Relaxed structures: Ti3MoCo3Al

In Ti3MoCo3Al, every Ti atom was replaced by V, Zr, Nb or Ta. Each began in the structure of Ti3MoCo3Al, and the atoms and the lattice relaxed within its symmetry.

Ti3MoCo3Al (P-6m2), unstable to distortion according to a learned potential, relaxed in PBEsol (VASP):
{"group": "P-6m2", "cell": {"a": 5.648, "c": 3.88}, "sites": [["Al", "1b", 0, 0, 0.5], ["Co", "3j", 0.319, 0.1595, 0], ["Mo", "1c", "1/3", "2/3", 0], ["Ti", "3k", 0.5045, 0.0089, 0.5]]}

Ti3MoCo3Al (P-6m2), unstable to distortion according to a learned potential, relaxed in vdW-DF3-opt1 (Quantum ESPRESSO):
{"group": "P-6m2", "cell": {"a": 5.66, "c": 3.873}, "sites": [["Al", "1b", 0, 0, 0.5], ["Co", "3j", 0.318, 0.159, 0], ["Mo", "1c", "1/3", "2/3", 0], ["Ti", "3k", 0.5048, 0.0095, 0.5]]}

V3MoCo3Al (P-6m2), unstable to distortion according to a learned potential, relaxed in PBEsol (VASP):
{"group": "P-6m2", "cell": {"a": 5.331, "c": 3.985}, "sites": [["Al", "1b", 0, 0, 0.5], ["Co", "3j", 0.3255, 0.1628, 0], ["Mo", "1c", "1/3", "2/3", 0], ["V", "3k", 0.5096, 0.0191, 0.5]]}

Nb3MoCo3Al (P-6m2), unstable to distortion according to a learned potential, relaxed in PBEsol (VASP):
{"group": "P-6m2", "cell": {"a": 5.656, "c": 4.089}, "sites": [["Al", "1b", 0, 0, 0.5], ["Co", "3j", 0.3011, 0.1505, 0], ["Mo", "1c", "1/3", "2/3", 0], ["Nb", "3k", 0.5056, 0.0111, 0.5]]}

Ta3MoCo3Al (P-6m2), unstable to distortion according to a learned potential, relaxed in PBEsol (VASP):
{"group": "P-6m2", "cell": {"a": 5.696, "c": 4.073}, "sites": [["Al", "1b", 0, 0, 0.5], ["Co", "3j", 0.3044, 0.1522, 0], ["Mo", "1c", "1/3", "2/3", 0], ["Ta", "3k", 0.5061, 0.0122, 0.5]]}

Ta3MoCo3Al (P-6m2), unstable to distortion according to a learned potential, relaxed in vdW-DF3-opt1 (Quantum ESPRESSO):
{"group": "P-6m2", "cell": {"a": 5.704, "c": 4.07}, "sites": [["Al", "1b", 0, 0, 0.5], ["Co", "3j", 0.3029, 0.1515, 0], ["Mo", "1c", "1/3", "2/3", 0], ["Ta", "3k", 0.5064, 0.0127, 0.5]]}

V3MoCo3Al (P-6m2), held on the lattice of Ti3MoCo3Al, relaxed in r2SCAN (VASP):
{"group": "P-6m2", "cell": {"a": 5.711, "c": 3.878}, "sites": [["Al", "1b", 0, 0, 0.5], ["Co", "3j", 0.3358, 0.1679, 0], ["Mo", "1c", "1/3", "2/3", 0], ["V", "3k", 0.5124, 0.0249, 0.5]]}

V3MoCo3Al (P-6m2), held on the lattice of Ti3MoCo3Al, relaxed in PBEsol (VASP):
{"group": "P-6m2", "cell": {"a": 5.648, "c": 3.88}, "sites": [["Al", "1b", 0, 0, 0.5], ["Co", "3j", 0.3331, 0.1665, 0], ["Mo", "1c", "1/3", "2/3", 0], ["V", "3k", 0.5115, 0.023, 0.5]]}
